Relaxed structures from a DFT study of Ge on Zr's site in HfZrO4 (Cmmm)

They can include metastable forms and reference structures, such as a clean host or a free molecule. Learned potentials proposed many of the starting structures, and made any amorphous part.

A periodic cell (GeHf24O96Zr23, charge -1, atomic moments summing to 0.9 μB), relaxed in r2SCAN:
144
Lattice="-13.71 0 0 -6.855 -6.8707 9.7154 -6.855 6.8707 9.7154" pbc="T T T"
Hf -13.676 0 0.009
O -11.62 0 0.037
O -8.944 0 0.035
Hf -6.889 0 0.008
O -4.774 0 0.001
O -2.08 0 0.001
Ge -10.283 -0.002 1.619
Zr -3.427 0 1.619
O -15.79 0 3.237
Hf -13.676 0 3.231
O -11.621 -0.001 3.203
O -8.944 -0.001 3.202
Hf -6.888 0 3.23
O -4.775 0 3.238
Zr -10.282 0 4.795
Zr -3.427 0 4.845
Zr -13.711 -3.435 4.858
Zr -6.855 -3.435 4.858
O -10.282 -2.115 4.861
O -3.427 -2.114 4.857
O -13.708 -1.326 4.858
O -6.858 -1.326 4.858
O -13.708 1.325 4.858
O -6.858 1.326 4.858
O -10.281 2.115 4.861
O -3.427 2.113 4.857
Zr -13.711 3.435 4.858
Zr -6.855 3.435 4.858
Hf -17.137 -3.429 6.487
O -15.055 -3.432 6.479
O -12.364 -3.439 6.475
Hf -10.282 -3.442 6.467
O -8.2 -3.439 6.476
O -5.509 -3.432 6.478
O -15.79 0 6.474
Hf -13.704 0 6.473
O -11.632 0 6.467
O -8.933 -0.001 6.469
Hf -6.861 0 6.473
O -4.776 0 6.473
Hf -17.137 3.429 6.487
O -15.056 3.432 6.479
O -12.364 3.439 6.475
Hf -10.282 3.442 6.467
O -8.2 3.439 6.476
O -5.509 3.431 6.478
O -13.712 -5.545 8.096
O -6.851 -5.545 8.096
O -17.138 -4.756 8.093
O -10.282 -4.757 8.097
Zr -13.709 -3.436 8.096
Zr -6.855 -3.436 8.096
O -17.137 -2.112 8.102
O -10.283 -2.114 8.089
O -13.709 -1.323 8.096
O -6.856 -1.323 8.096
Zr -17.137 0 8.092
Zr -10.283 0 8.07
O -13.709 1.323 8.096
O -6.856 1.323 8.096
O -17.137 2.112 8.102
O -10.283 2.114 8.089
Zr -13.709 3.436 8.096
Zr -6.855 3.436 8.096
O -17.138 4.756 8.093
O -10.283 4.757 8.097
O -13.712 5.545 8.096
O -6.851 5.545 8.096
Hf -17.137 -3.47 9.733
O -19.224 -3.434 9.714
O -15.05 -3.434 9.714
O -12.363 -3.431 9.714
Hf -10.282 -3.432 9.711
O -8.202 -3.431 9.714
O -18.486 0 9.716
O -15.789 0 9.716
Hf -13.707 0 9.714
O -11.627 0 9.711
O -8.938 0 9.71
Hf -6.858 0 9.714
O -19.224 3.434 9.714
O -15.05 3.435 9.714
O -12.363 3.43 9.714
Hf -10.282 3.432 9.711
O -8.202 3.431 9.714
Hf -17.137 3.47 9.733
O -20.576 -5.544 11.335
O -13.699 -5.544 11.335
O -17.137 -4.779 11.335
O -10.282 -4.752 11.335
Zr -20.564 -3.439 11.335
Zr -13.71 -3.439 11.335
O -17.137 -2.118 11.335
O -10.282 -2.111 11.335
O -20.567 -1.323 11.335
O -13.707 -1.322 11.335
Zr -17.137 0 11.335
Zr -10.282 0 11.334
O -20.568 1.322 11.335
O -13.707 1.322 11.335
O -17.137 2.118 11.335
O -10.282 2.111 11.335
Zr -20.564 3.439 11.335
Zr -13.71 3.439 11.335
O -17.138 4.78 11.335
O -10.283 4.752 11.335
O -20.576 5.543 11.335
O -13.698 5.544 11.335
Hf -17.137 -3.47 12.936
Hf -17.137 3.47 12.937
O -21.912 -3.43 12.955
O -19.224 -3.435 12.956
O -15.05 -3.434 12.955
O -12.363 -3.431 12.956
Hf -10.283 -3.432 12.958
O -22.648 0 12.958
Hf -20.568 0 12.955
O -18.485 0 12.954
O -15.789 0 12.954
Hf -13.706 0 12.955
O -11.627 0 12.958
O -21.912 3.43 12.955
O -19.224 3.434 12.956
O -15.05 3.434 12.955
O -12.363 3.43 12.956
Hf -10.283 3.432 12.958
O -23.992 -2.114 14.58
O -17.138 -2.112 14.567
O -20.566 -1.323 14.573
O -13.709 -1.323 14.574
Zr -23.992 0 14.598
Zr -17.137 0 14.577
O -20.566 1.323 14.574
O -13.709 1.323 14.574
O -23.992 2.114 14.58
O -17.137 2.112 14.567
O -22.643 0 16.202
Hf -20.571 0 16.196
O -18.485 0 16.195
O -15.789 0 16.196
Hf -13.703 0 16.196
O -11.631 0 16.201
Zr -17.138 0 17.824
Zr -23.993 0 17.875

A periodic cell (GeHf12O48Zr11, charge +2), relaxed in HSE06:
72
Lattice="6.855 -6.8707 0 -6.855 -6.8707 0 0 0 -9.7154" pbc="T T T"
O -1.381 -10.255 -9.684
O 1.324 -10.286 -9.714
Hf 0.002 -6.856 -9.684
O 2.104 -6.851 -9.712
O 4.75 -6.878 -9.703
Hf 6.751 -6.926 -9.692
O -1.351 -3.426 -9.705
O -4.613 -7.236 -9.478
O -2.128 -6.725 -9.533
O -3.928 -8.318 -8.695
O 0.028 -12.417 -8.136
Zr -0.005 -10.303 -8.095
O 3.416 -8.988 -8.078
O 0.04 -8.197 -8.094
Zr 3.406 -6.884 -8.073
O 0.052 -5.533 -8.072
O -3.446 -4.83 -8.106
O 3.416 -4.653 -8.102
Zr -0.001 -3.44 -8.093
O -0.039 -1.338 -8.071
Ge -3.256 -6.622 -8.004
O -2.109 -6.896 -6.63
O -4.632 -6.796 -6.639
O -1.383 -10.281 -6.489
O 1.323 -10.311 -6.469
Hf 0.024 -6.873 -6.479
O 2.131 -6.852 -6.455
Hf -6.772 -6.847 -6.501
O 4.792 -6.83 -6.485
Hf -3.44 -3.459 -6.459
O -1.343 -3.452 -6.472
O 1.362 -3.413 -6.479
Hf 3.411 -3.632 -6.316
O 0.068 -12.411 -4.859
Zr -0.008 -10.3 -4.85
O -3.437 -9.004 -4.886
O 3.433 -9.018 -4.851
O -0.013 -8.197 -4.862
Zr -3.477 -6.897 -4.892
O -0.001 -5.542 -4.863
O -3.435 -4.802 -4.858
Zr -0.011 -3.426 -4.858
O 0.085 -1.306 -4.868
Zr 3.508 -6.964 -4.846
O 3.428 -4.817 -4.795
O -2.074 -6.877 -3.281
Hf -3.441 -10.266 -3.209
O -1.345 -10.34 -3.233
O 1.318 -10.286 -3.223
Hf -6.796 -6.861 -3.223
O -4.687 -6.881 -3.207
Hf 0.048 -6.868 -3.245
O 2.123 -6.899 -3.24
O 4.798 -6.877 -3.217
Hf -3.448 -3.49 -3.229
O -1.354 -3.436 -3.25
O 1.329 -3.447 -3.232
O 0.081 -12.432 -1.557
Zr -0.021 -10.302 -1.602
O -3.391 -8.95 -1.647
O 3.431 -8.995 -1.62
O -0.074 -8.184 -1.598
Zr -3.232 -6.87 -1.646
Zr 3.418 -6.901 -1.631
O -0.054 -5.553 -1.62
O -3.464 -4.807 -1.584
O 3.416 -4.748 -1.608
Zr -0.031 -3.445 -1.623
O 0.017 -1.332 -1.614
Hf 3.386 -3.46 -0.072
Hf 3.416 -10.285 -0.005
O 1.314 -3.459 -0.02

A periodic cell (GeHf12O48Zr11), relaxed in HSE06:
72
Lattice="6.855 -6.8707 0 -6.855 -6.8707 0 0 0 -9.7154" pbc="T T T"
Hf -3.424 -10.244 -9.705
Hf -6.809 -6.867 -9.695
Hf -0.041 -6.866 -9.695
O 2.085 -6.867 -9.71
O 4.774 -6.866 -9.71
Hf -3.424 -3.492 -9.703
O -4.696 -6.868 -9.566
O -2.155 -6.866 -9.565
O -0.013 -12.402 -8.096
Zr 0.003 -10.302 -8.095
O 3.431 -9.02 -8.096
O -3.424 -8.843 -8.097
O 0.017 -8.2 -8.097
Ge -3.426 -6.87 -8.096
Zr 3.429 -6.868 -8.094
O 0.019 -5.532 -8.097
O -3.426 -4.889 -8.097
O 3.429 -4.715 -8.097
Zr 0.003 -3.431 -8.096
O -0.015 -1.33 -8.096
O -4.695 -6.868 -6.627
O -2.154 -6.866 -6.625
O -1.331 -10.289 -6.476
O 1.337 -10.315 -6.476
Hf -3.425 -10.243 -6.49
Hf -6.811 -6.867 -6.498
Hf -0.043 -6.867 -6.497
O 2.084 -6.867 -6.482
O 4.776 -6.866 -6.481
Hf -3.425 -3.491 -6.489
O -1.331 -3.446 -6.476
O 1.337 -3.417 -6.477
O 0.049 -12.414 -4.867
Zr 0.003 -10.302 -4.862
O 3.431 -8.987 -4.879
O -0.042 -8.191 -4.867
Zr -3.427 -6.866 -4.893
Zr 3.43 -6.867 -4.874
O -0.041 -5.543 -4.867
O 3.429 -4.747 -4.881
Zr 0.003 -3.43 -4.862
O 0.047 -1.319 -4.868
O -3.425 -8.958 -4.846
O -3.427 -4.776 -4.845
O -1.329 -10.329 -3.239
O 1.335 -10.276 -3.239
Hf 3.43 -10.282 -3.239
Hf -6.84 -6.867 -3.239
O -4.739 -6.868 -3.237
O -2.111 -6.867 -3.239
Hf -0.01 -6.867 -3.24
O 2.089 -6.868 -3.239
O 4.771 -6.867 -3.239
O 1.335 -3.456 -3.239
Hf 3.43 -3.452 -3.24
O -1.33 -3.406 -3.239
O 0.047 -12.414 -1.61
Zr 0.004 -10.302 -1.617
O -3.423 -8.958 -1.632
O 3.43 -8.986 -1.598
O -0.043 -8.19 -1.61
Zr -3.423 -6.866 -1.584
Zr 3.431 -6.868 -1.605
O -0.042 -5.543 -1.61
O -3.424 -4.776 -1.631
O 3.429 -4.747 -1.597
Zr 0.003 -3.431 -1.616
O 0.046 -1.319 -1.61
O -1.33 -10.289 -0.001
O 1.336 -10.315 -0.001
O -1.331 -3.445 -0.001
O 1.336 -3.417 -0.001

A periodic cell (GeHf12O48Zr11, charge -1, net moment 1 μB), relaxed in HSE06:
72
Lattice="6.855 -6.8707 0 -6.855 -6.8707 0 0 0 -9.7154" pbc="T T T"
Hf -3.425 -10.262 -9.698
Hf -6.814 -6.867 -9.707
O -4.751 -6.867 -9.691
O -2.099 -6.867 -9.695
Hf -0.039 -6.867 -9.708
O 2.09 -6.867 -9.714
Hf -3.424 -3.472 -9.698
O -0.007 -12.403 -8.096
Zr 0.003 -10.302 -8.096
O -3.425 -8.955 -8.096
O 3.43 -8.981 -8.096
O 0.013 -8.202 -8.096
Ge -3.425 -6.869 -8.096
Zr 3.43 -6.867 -8.097
O 0.012 -5.532 -8.096
O -3.425 -4.777 -8.097
O 3.43 -4.752 -8.096
Zr 0.003 -3.431 -8.096
O -0.007 -1.331 -8.096
Hf -3.426 -10.262 -6.494
O -1.329 -10.299 -6.476
O 1.333 -10.305 -6.474
Hf -6.812 -6.867 -6.485
O -4.751 -6.867 -6.498
O -2.099 -6.867 -6.501
Hf -0.036 -6.867 -6.486
O 2.091 -6.867 -6.478
O 4.77 -6.867 -6.479
Hf -3.425 -3.472 -6.495
O -1.328 -3.434 -6.476
O 1.333 -3.428 -6.474
O 0.005 -12.406 -4.859
Zr 0.001 -10.302 -4.859
O 3.43 -8.976 -4.866
O -0.002 -8.199 -4.859
Zr -3.423 -6.867 -4.899
Zr 3.431 -6.867 -4.866
O -0.003 -5.535 -4.859
O 3.43 -4.758 -4.867
Zr 0.001 -3.431 -4.859
O 0.004 -1.328 -4.858
O -3.422 -8.976 -4.849
O -3.422 -4.758 -4.849
O -1.33 -10.308 -3.238
O 1.335 -10.296 -3.24
Hf 3.43 -10.289 -3.239
Hf -6.835 -6.867 -3.238
O -4.76 -6.867 -3.241
O -2.089 -6.867 -3.237
Hf -0.015 -6.867 -3.239
O 2.093 -6.867 -3.239
O 4.767 -6.867 -3.238
O -1.33 -3.426 -3.238
O 1.335 -3.438 -3.24
Hf 3.43 -3.445 -3.239
O 0.008 -12.406 -1.618
Zr 0.004 -10.302 -1.618
O -3.427 -8.977 -1.628
O 3.429 -8.976 -1.611
O 0.001 -8.199 -1.619
Zr -3.427 -6.867 -1.579
Zr 3.429 -6.867 -1.611
O 0 -5.535 -1.619
O -3.427 -4.758 -1.628
O 3.429 -4.758 -1.611
Zr 0.004 -3.431 -1.618
O 0.008 -1.328 -1.619
O -1.328 -10.299 -0.003
O 1.333 -10.305 -0.002
O 4.77 -6.867 0.001
O -1.328 -3.435 -0.003
O 1.333 -3.429 -0.002

A periodic cell (GeHf12O48Zr11, charge -2), relaxed in HSE06:
72
Lattice="6.855 -6.8707 0 -6.855 -6.8707 0 0 0 -9.7154" pbc="T T T"
Hf -3.427 -10.304 -9.7
Hf -3.427 -3.462 -9.705
O -0.005 -12.418 -8.1
Zr -0.002 -10.316 -8.099
O -3.43 -9.108 -8.097
O 3.431 -8.967 -8.1
O -0.002 -8.214 -8.1
Zr 3.431 -6.887 -8.101
Ge -3.433 -6.845 -8.085
O 0.006 -5.549 -8.1
O 3.43 -4.813 -8.1
O -3.432 -4.682 -8.097
Zr 0.001 -3.445 -8.099
O 0.003 -1.345 -8.1
O -1.327 -10.326 -6.477
O 1.327 -10.311 -6.478
Hf -6.827 -6.88 -6.475
Hf -0.022 -6.88 -6.475
O 2.1 -6.885 -6.479
O 4.763 -6.885 -6.478
Hf -3.428 -3.46 -6.492
O 1.327 -3.457 -6.478
O -1.327 -3.443 -6.478
Hf 3.427 -3.437 -6.497
O -4.824 -6.865 -6.342
O -2.019 -6.865 -6.324
Zr -0.001 -10.317 -4.861
O -3.427 -9.01 -4.858
O 3.429 -8.98 -4.855
O 0.046 -8.224 -4.852
Zr -3.425 -6.883 -4.888
Zr 3.43 -6.881 -4.863
O -3.427 -4.751 -4.852
Zr 0.002 -3.448 -4.861
O -0.039 -1.352 -4.854
O -0.047 -12.412 -4.849
O 0.055 -5.54 -4.847
O 3.429 -4.79 -4.847
O -1.332 -10.295 -3.242
O 1.333 -10.335 -3.243
Hf -6.836 -6.885 -3.242
O -4.783 -6.881 -3.244
O -2.069 -6.881 -3.242
Hf -0.015 -6.884 -3.242
O 2.099 -6.89 -3.243
O 4.761 -6.891 -3.242
O -1.331 -3.463 -3.242
Hf 3.428 -3.453 -3.241
Hf -3.427 -3.44 -3.241
O 1.333 -3.424 -3.243
O -0.049 -12.412 -1.637
Zr 0.001 -10.317 -1.623
O -3.43 -9.011 -1.626
O 3.428 -8.981 -1.627
O 0.052 -8.224 -1.635
Zr -3.427 -6.883 -1.589
Zr 3.428 -6.881 -1.621
O 0.06 -5.54 -1.639
O -3.43 -4.751 -1.632
O 3.429 -4.789 -1.636
Zr 0.003 -3.447 -1.623
O -0.04 -1.353 -1.632
O -4.832 -6.866 -0.15
O -2.012 -6.866 -0.173
O -1.326 -10.325 -0.007
O 1.328 -10.312 -0.005
Hf -6.828 -6.88 -0.009
Hf -0.023 -6.88 -0.01
O 2.1 -6.885 -0.006
O 4.761 -6.885 -0.007
O 1.327 -3.456 -0.005
O -1.327 -3.445 -0.006

A periodic cell (GeHf12O48Zr11, charge +1, net moment 1 μB), relaxed in HSE06:
72
Lattice="6.855 -6.8707 0 -6.855 -6.8707 0 0 0 -9.7154" pbc="T T T"
O -1.354 -10.268 -9.697
Hf -6.819 -6.86 -9.696
Hf -0.031 -6.86 -9.696
O 1.359 -3.397 -9.697
O -4.688 -6.86 -9.54
O -2.164 -6.86 -9.54
O -0.019 -12.395 -8.096
Zr 0.017 -10.296 -8.097
O 3.429 -9.016 -8.096
O -3.426 -8.78 -8.097
O 0.025 -8.195 -8.096
Zr 3.43 -6.895 -8.097
Ge -3.425 -6.706 -8.096
O 0.023 -5.524 -8.096
O -3.425 -4.834 -8.096
O 3.429 -4.728 -8.096
Zr -0.013 -3.426 -8.096
O -0.021 -1.324 -8.096
O -4.687 -6.86 -6.654
O -2.163 -6.86 -6.653
O -1.355 -10.267 -6.496
O 1.334 -10.306 -6.47
Hf -6.82 -6.86 -6.497
Hf -0.032 -6.86 -6.497
O 2.091 -6.868 -6.477
O 4.768 -6.869 -6.477
Hf -3.426 -3.469 -6.473
O -1.33 -3.435 -6.47
O 1.358 -3.397 -6.496
Hf 3.43 -3.528 -6.408
O 0.039 -12.403 -4.87
Zr 0.001 -10.29 -4.856
O -3.426 -8.983 -4.868
O 3.43 -9.007 -4.863
O -0.053 -8.183 -4.869
Zr -3.426 -6.886 -4.891
Zr 3.429 -6.923 -4.861
O -0.035 -5.532 -4.87
O -3.426 -4.795 -4.859
Zr 0.004 -3.42 -4.857
O 0.057 -1.312 -4.869
O 3.43 -4.778 -4.844
Hf -3.426 -10.285 -3.238
O -1.337 -10.32 -3.239
O 1.331 -10.279 -3.238
Hf -6.841 -6.856 -3.239
O -4.736 -6.879 -3.238
O -2.114 -6.879 -3.239
Hf -0.009 -6.856 -3.238
O 2.089 -6.89 -3.238
O 4.771 -6.89 -3.238
Hf -3.426 -3.463 -3.238
O -1.327 -3.408 -3.238
O 1.341 -3.45 -3.238
O 0.039 -12.403 -1.607
Zr 0 -10.291 -1.62
O -3.425 -8.983 -1.609
O 3.429 -9.007 -1.614
O -0.053 -8.183 -1.608
Zr -3.425 -6.885 -1.586
Zr 3.43 -6.923 -1.615
O -0.035 -5.532 -1.607
O -3.425 -4.795 -1.618
O 3.43 -4.778 -1.633
Zr 0.003 -3.419 -1.621
O 0.057 -1.313 -1.608
Hf 3.429 -3.528 -0.07
O 1.334 -10.306 -0.007
O 2.091 -6.869 0
O 4.768 -6.869 0
Hf -3.426 -3.469 -0.004
O -1.33 -3.435 -0.007

A periodic cell (GeHf12O48Zr11, charge +1, net moment 1 μB), relaxed in HSE06:
72
Lattice="6.855 -6.8707 0 -6.855 -6.8707 0 0 0 -9.7154" pbc="T T T"
O -1.338 -10.291 -9.713
O 1.342 -10.322 -9.713
Hf -6.835 -6.87 -9.695
Hf -0.013 -6.87 -9.697
O 2.092 -6.87 -9.714
O 4.768 -6.87 -9.714
O -1.338 -3.45 -9.713
O 1.342 -3.419 -9.714
O -4.691 -6.87 -9.545
O -2.159 -6.87 -9.545
O -0.018 -12.406 -8.097
Zr 0.003 -10.305 -8.098
O 3.43 -9.023 -8.098
O -3.425 -8.827 -8.098
O 0.022 -8.205 -8.098
Ge -3.425 -6.87 -8.1
Zr 3.429 -6.87 -8.099
O 0.022 -5.536 -8.098
O -3.425 -4.914 -8.098
O 3.43 -4.718 -8.098
Zr 0.002 -3.435 -8.099
O -0.018 -1.335 -8.097
O -4.692 -6.87 -6.65
O -2.16 -6.87 -6.65
Hf -3.426 -10.282 -6.47
O -1.338 -10.289 -6.482
O 1.342 -10.321 -6.483
Hf -6.837 -6.87 -6.5
Hf -0.017 -6.87 -6.5
O 2.091 -6.87 -6.482
O 4.767 -6.87 -6.482
Hf -3.426 -3.459 -6.47
O -1.337 -3.452 -6.482
O 1.341 -3.42 -6.483
O 0.048 -12.418 -4.873
Zr 0.003 -10.305 -4.863
O -3.426 -8.955 -4.858
O 3.429 -8.99 -4.872
O -0.044 -8.192 -4.873
Zr -3.424 -6.87 -4.88
Zr 3.428 -6.87 -4.867
O -0.044 -5.548 -4.873
O -3.426 -4.785 -4.858
O 3.429 -4.751 -4.872
Zr 0.004 -3.436 -4.862
O 0.048 -1.322 -4.873
O -1.33 -10.329 -3.24
O 1.335 -10.283 -3.24
Hf 3.429 -10.294 -3.241
Hf -6.845 -6.871 -3.241
O -4.736 -6.87 -3.24
O -2.114 -6.87 -3.24
Hf -0.006 -6.87 -3.239
O 2.089 -6.87 -3.24
O 4.771 -6.87 -3.24
O 1.335 -3.458 -3.24
O -1.33 -3.411 -3.24
Hf 3.429 -3.447 -3.241
O 0.049 -12.419 -1.607
Zr 0.001 -10.306 -1.617
O -3.424 -8.956 -1.623
O 3.43 -8.991 -1.609
O -0.044 -8.194 -1.607
Zr -3.427 -6.871 -1.606
Zr 3.43 -6.87 -1.613
O -0.044 -5.547 -1.607
O -3.424 -4.785 -1.623
O 3.43 -4.75 -1.609
Zr 0.001 -3.434 -1.617
O 0.049 -1.321 -1.607
Hf -3.425 -10.282 -0.01
Hf -3.425 -3.459 -0.01

A periodic cell (GeHf12O48Zr11, charge +2), relaxed in DD-RSH-CAM:
72
Lattice="6.855 -6.8707 0 -6.855 -6.8707 0 0 0 -9.7154" pbc="T T T"
O -1.373 -10.252 -9.687
O 1.323 -10.299 -9.71
Hf -0.003 -6.853 -9.685
O 2.106 -6.854 -9.708
O 4.744 -6.882 -9.704
Hf 6.744 -6.926 -9.694
O -1.343 -3.43 -9.704
O -4.605 -7.222 -9.48
O -2.13 -6.712 -9.537
O -3.925 -8.276 -8.709
O 0.016 -12.421 -8.134
Zr -0.006 -10.304 -8.094
O 3.418 -8.995 -8.078
O 0.034 -8.195 -8.093
Zr 3.403 -6.889 -8.073
O 0.055 -5.535 -8.073
O -3.439 -4.836 -8.103
O 3.417 -4.634 -8.103
Zr 0.002 -3.441 -8.091
O -0.037 -1.335 -8.073
Ge -3.252 -6.62 -8.01
O -2.115 -6.886 -6.639
O -4.623 -6.788 -6.638
O -1.374 -10.288 -6.486
O 1.321 -10.317 -6.471
Hf 0.024 -6.871 -6.479
O 2.132 -6.854 -6.456
Hf -6.772 -6.847 -6.502
O 4.782 -6.835 -6.486
Hf -3.437 -3.464 -6.456
O -1.336 -3.454 -6.474
O 1.359 -3.419 -6.474
Hf 3.415 -3.638 -6.311
O 0.055 -12.418 -4.859
O -3.432 -9.007 -4.885
O 3.432 -9.023 -4.853
O -0.018 -8.197 -4.866
Zr -3.475 -6.897 -4.894
O -0.007 -5.545 -4.862
O -3.427 -4.801 -4.856
Zr -0.012 -3.425 -4.855
O 0.072 -1.303 -4.871
Zr -0.005 -10.304 -4.848
Zr 3.508 -6.968 -4.846
O 3.431 -4.819 -4.789
O -2.084 -6.879 -3.266
Hf -3.436 -10.265 -3.208
O -1.339 -10.334 -3.231
O 1.318 -10.294 -3.224
Hf -6.801 -6.864 -3.222
O -4.687 -6.881 -3.217
Hf 0.04 -6.871 -3.246
O 2.123 -6.903 -3.24
O 4.786 -6.886 -3.214
Hf -3.443 -3.488 -3.228
O -1.346 -3.436 -3.245
O 1.328 -3.442 -3.233
O 0.071 -12.436 -1.56
Zr -0.015 -10.302 -1.603
O -3.391 -8.952 -1.649
O 3.427 -8.999 -1.615
O -0.059 -8.183 -1.597
Zr -3.252 -6.869 -1.642
Zr 3.407 -6.904 -1.629
O -0.037 -5.554 -1.622
O -3.457 -4.802 -1.587
O 3.413 -4.744 -1.605
Zr -0.025 -3.446 -1.622
O 0.017 -1.331 -1.611
Hf 3.386 -3.456 -0.08
Hf 3.422 -10.292 -0.006
O 1.314 -3.448 -0.017

A periodic cell (GeHf12O48Zr11, charge +1, net moment 1 μB), relaxed in DD-RSH-CAM:
72
Lattice="6.855 -6.8707 0 -6.855 -6.8707 0 0 0 -9.7154" pbc="T T T"
O 1.354 -10.333 -9.701
Hf -6.814 -6.88 -9.694
Hf -0.036 -6.88 -9.694
O -1.349 -3.462 -9.701
O -4.68 -6.896 -9.536
O -2.172 -6.896 -9.535
O -0.012 -12.415 -8.098
Zr -0.011 -10.31 -8.098
O 3.43 -9.006 -8.098
O -3.425 -8.904 -8.098
O 0.027 -8.213 -8.098
Ge -3.425 -7.054 -8.099
Zr 3.43 -6.836 -8.098
O 0.017 -5.544 -8.098
O -3.425 -4.941 -8.098
O 3.43 -4.718 -8.098
Zr 0.016 -3.44 -8.098
O -0.023 -1.342 -8.098
O -4.679 -6.896 -6.66
O -2.171 -6.896 -6.66
Hf -3.425 -10.27 -6.472
O -1.326 -10.302 -6.475
O 1.354 -10.332 -6.495
Hf -6.815 -6.88 -6.502
Hf -0.036 -6.88 -6.502
O 2.095 -6.87 -6.478
O 4.764 -6.87 -6.478
O -1.35 -3.462 -6.495
O 1.331 -3.431 -6.475
Hf 3.43 -10.202 -6.405
O 0.058 -12.428 -4.874
Zr 0.001 -10.317 -4.862
O -3.425 -8.946 -4.861
O -0.035 -8.202 -4.87
Zr -3.425 -6.857 -4.899
Zr 3.429 -6.814 -4.863
O -0.053 -5.557 -4.874
O -3.426 -4.755 -4.874
O 3.43 -4.727 -4.863
Zr 0.004 -3.447 -4.862
O 0.039 -1.331 -4.87
O 3.43 -8.964 -4.841
Hf -3.425 -10.274 -3.24
O -1.322 -10.325 -3.24
O 1.335 -10.296 -3.24
Hf -6.842 -6.878 -3.24
O -4.732 -6.858 -3.24
O -2.118 -6.858 -3.24
Hf -0.009 -6.878 -3.24
O 2.094 -6.847 -3.24
O 4.765 -6.847 -3.24
Hf -3.425 -3.467 -3.241
O 1.326 -3.454 -3.24
O -1.331 -3.425 -3.24
O 0.058 -12.428 -1.606
Zr 0.001 -10.318 -1.619
O 3.429 -8.964 -1.64
O -3.425 -8.946 -1.62
O -0.035 -8.202 -1.61
Zr -3.425 -6.857 -1.584
Zr 3.43 -6.814 -1.617
O -0.053 -5.558 -1.606
O -3.425 -4.754 -1.606
O 3.429 -4.727 -1.618
Zr 0.003 -3.446 -1.619
O 0.039 -1.331 -1.61
Hf 3.43 -10.202 -0.075
Hf -3.425 -10.271 -0.009
O -1.326 -10.302 -0.005
O 2.095 -6.87 -0.002
O 4.764 -6.87 -0.002
O 1.33 -3.431 -0.005

A periodic cell (GeHf12O48Zr11), relaxed in DD-RSH-CAM:
72
Lattice="6.855 -6.8707 0 -6.855 -6.8707 0 0 0 -9.7154" pbc="T T T"
Hf -3.425 -10.243 -9.707
Hf -6.809 -6.867 -9.697
Hf -0.04 -6.867 -9.695
O 2.091 -6.867 -9.71
O 4.769 -6.867 -9.71
Hf -3.425 -3.493 -9.704
O -4.688 -6.868 -9.563
O -2.162 -6.867 -9.562
O -0.016 -12.406 -8.096
Zr 0.003 -10.303 -8.099
O 3.431 -9.023 -8.096
O -3.424 -8.845 -8.096
O 0.021 -8.199 -8.096
Ge -3.426 -6.87 -8.097
Zr 3.428 -6.866 -8.1
O 0.022 -5.535 -8.096
O -3.425 -4.888 -8.096
O 3.43 -4.709 -8.096
Zr 0.003 -3.432 -8.098
O -0.017 -1.328 -8.096
O -4.687 -6.868 -6.631
O -2.161 -6.867 -6.63
O -1.326 -10.286 -6.477
O 1.331 -10.318 -6.477
Hf -3.425 -10.242 -6.487
Hf -6.811 -6.867 -6.497
Hf -0.041 -6.866 -6.498
O 2.094 -6.867 -6.483
O 4.767 -6.866 -6.483
Hf -3.425 -3.492 -6.489
O -1.326 -3.448 -6.476
O 1.331 -3.415 -6.477
O 0.044 -12.416 -4.867
Zr 0.003 -10.302 -4.859
O 3.431 -8.991 -4.878
O -0.038 -8.188 -4.868
Zr -3.426 -6.867 -4.888
Zr 3.429 -6.867 -4.872
O -0.038 -5.546 -4.868
O 3.43 -4.743 -4.877
Zr 0.003 -3.432 -4.86
O 0.043 -1.318 -4.867
O -3.425 -8.958 -4.847
O -3.426 -4.776 -4.847
O -1.326 -10.326 -3.238
O 1.331 -10.277 -3.238
Hf 3.43 -10.283 -3.239
Hf -6.844 -6.867 -3.238
O -4.742 -6.867 -3.239
O -2.108 -6.866 -3.239
Hf -0.006 -6.867 -3.238
O 2.097 -6.867 -3.238
O 4.763 -6.866 -3.238
O 1.331 -3.455 -3.238
O -1.326 -3.408 -3.238
Hf 3.43 -3.45 -3.238
O 0.044 -12.415 -1.61
Zr 0.002 -10.302 -1.615
O -3.424 -8.957 -1.63
O 3.43 -8.991 -1.6
O -0.04 -8.188 -1.609
Zr -3.424 -6.867 -1.591
Zr 3.431 -6.868 -1.603
O -0.039 -5.545 -1.609
O -3.425 -4.777 -1.63
O 3.429 -4.743 -1.6
Zr 0.003 -3.432 -1.616
O 0.043 -1.318 -1.61
O -1.327 -10.287 -0.001
O 1.332 -10.318 -0.001
O -1.327 -3.448 -0.001
O 1.332 -3.415 -0.001
